Relaxed structures: SnSi2

Biaxial strain was applied to SnSi2 in the (001) plane. Positive strain is tensile. The atoms and the rest of the lattice relaxed, so that the only stress is the imposed one.

SnSi2 (I-4m2), -2% biaxial strain in the (001) plane, relaxed in r2SCAN (VASP):
{"group": "I-4m2", "cell": {"a": 4.025, "c": 17.786}, "sites": [["Si", "2a", 0, 0, 0], ["Si", "2d", 0, 0.5, 0.75], ["Si", "4f", 0, 0.5, 0.0729], ["Sn", "4e", 0, 0, 0.338]]}

SnSi2 (I-4m2), -2% biaxial strain in the (001) plane, relaxed in PBEsol (Quantum ESPRESSO):
{"group": "I-4m2", "cell": {"a": 4.016, "c": 17.723}, "sites": [["Si", "2a", 0, 0, 0], ["Si", "2d", 0, 0.5, 0.75], ["Si", "4f", 0, 0.5, 0.0728], ["Sn", "4e", 0, 0, 0.3381]]}

SnSi2 (I-4m2), -2% biaxial strain in the (001) plane, relaxed in LDA (SIESTA):
{"group": "I-4m2", "cell": {"a": 4.004, "c": 17.656}, "sites": [["Si", "2b", 0, 0, 0.5], ["Si", "2c", 0, 0.5, 0.25], ["Si", "4f", 0, 0.5, 0.5729], ["Sn", "4e", 0, 0, 0.1619]]}

SnSi2 (I-4m2), -1% biaxial strain in the (001) plane, relaxed in r2SCAN (VASP):
{"group": "I-4m2", "cell": {"a": 4.066, "c": 17.648}, "sites": [["Si", "2b", 0, 0, 0.5], ["Si", "2c", 0, 0.5, 0.25], ["Si", "4f", 0, 0.5, 0.573], ["Sn", "4e", 0, 0, 0.162]]}

SnSi2 (I-4m2), -1% biaxial strain in the (001) plane, relaxed in PBEsol (Quantum ESPRESSO):
{"group": "I-4m2", "cell": {"a": 4.057, "c": 17.574}, "sites": [["Si", "2b", 0, 0, 0.5], ["Si", "2c", 0, 0.5, 0.25], ["Si", "4f", 0, 0.5, 0.5728], ["Sn", "4e", 0, 0, 0.1619]]}

SnSi2 (I-4m2), -1% biaxial strain in the (001) plane, relaxed in LDA (SIESTA):
{"group": "I-4m2", "cell": {"a": 4.045, "c": 17.508}, "sites": [["Si", "2b", 0, 0, 0.5], ["Si", "2c", 0, 0.5, 0.25], ["Si", "4f", 0, 0.5, 0.5729], ["Sn", "4e", 0, 0, 0.1619]]}

SnSi2 (I-4m2), +1% biaxial strain in the (001) plane, relaxed in r2SCAN (VASP):
{"group": "I-4m2", "cell": {"a": 4.149, "c": 17.369}, "sites": [["Si", "2b", 0, 0, 0.5], ["Si", "2c", 0, 0.5, 0.25], ["Si", "4f", 0, 0.5, 0.573], ["Sn", "4e", 0, 0, 0.1619]]}

SnSi2 (I-4m2), +1% biaxial strain in the (001) plane, relaxed in PBEsol (Quantum ESPRESSO):
{"group": "I-4m2", "cell": {"a": 4.139, "c": 17.266}, "sites": [["Si", "2a", 0, 0, 0], ["Si", "2d", 0, 0.5, 0.75], ["Si", "4f", 0, 0.5, 0.0727], ["Sn", "4e", 0, 0, 0.3382]]}

SnSi2 (I-4m2), +1% biaxial strain in the (001) plane, relaxed in LDA (SIESTA):
{"group": "I-4m2", "cell": {"a": 4.126, "c": 17.204}, "sites": [["Si", "2b", 0, 0, 0.5], ["Si", "2c", 0, 0.5, 0.25], ["Si", "4f", 0, 0.5, 0.5728], ["Sn", "4e", 0, 0, 0.1617]]}

SnSi2 (I-4m2), +2% biaxial strain in the (001) plane, relaxed in r2SCAN (VASP):
{"group": "I-4m2", "cell": {"a": 4.19, "c": 17.226}, "sites": [["Si", "2b", 0, 0, 0.5], ["Si", "2c", 0, 0.5, 0.25], ["Si", "4f", 0, 0.5, 0.573], ["Sn", "4e", 0, 0, 0.1619]]}

SnSi2 (I-4m2), +2% biaxial strain in the (001) plane, relaxed in PBEsol (Quantum ESPRESSO):
{"group": "I-4m2", "cell": {"a": 4.18, "c": 17.106}, "sites": [["Si", "2b", 0, 0, 0.5], ["Si", "2c", 0, 0.5, 0.25], ["Si", "4f", 0, 0.5, 0.5727], ["Sn", "4e", 0, 0, 0.1617]]}

SnSi2 (I-4m2), +2% biaxial strain in the (001) plane, relaxed in LDA (SIESTA):
{"group": "I-4m2", "cell": {"a": 4.167, "c": 17.047}, "sites": [["Si", "2a", 0, 0, 0], ["Si", "2d", 0, 0.5, 0.75], ["Si", "4f", 0, 0.5, 0.0727], ["Sn", "4e", 0, 0, 0.3383]]}

SnSi2 (I-4m2), +2% biaxial strain in the (001) plane, other dimensions held, relaxed in r2SCAN (VASP):
{"group": "I-4m2", "cell": {"a": 4.19, "c": 17.509}, "sites": [["Si", "2b", 0, 0, 0.5], ["Si", "2c", 0, 0.5, 0.25], ["Si", "4f", 0, 0.5, 0.5732], ["Sn", "4e", 0, 0, 0.162]]}

SnSi2 (I-4m2), +2% biaxial strain in the (001) plane, other dimensions held, relaxed in PBEsol (Quantum ESPRESSO):
{"group": "I-4m2", "cell": {"a": 4.18, "c": 17.422}, "sites": [["Si", "2b", 0, 0, 0.5], ["Si", "2c", 0, 0.5, 0.25], ["Si", "4f", 0, 0.5, 0.573], ["Sn", "4e", 0, 0, 0.1619]]}

SnSi2 (I-4m2), +2% biaxial strain in the (001) plane, other dimensions held, relaxed in LDA (SIESTA):
{"group": "I-4m2", "cell": {"a": 4.167, "c": 17.358}, "sites": [["Si", "2b", 0, 0, 0.5], ["Si", "2c", 0, 0.5, 0.25], ["Si", "4f", 0, 0.5, 0.573], ["Sn", "4e", 0, 0, 0.1618]]}
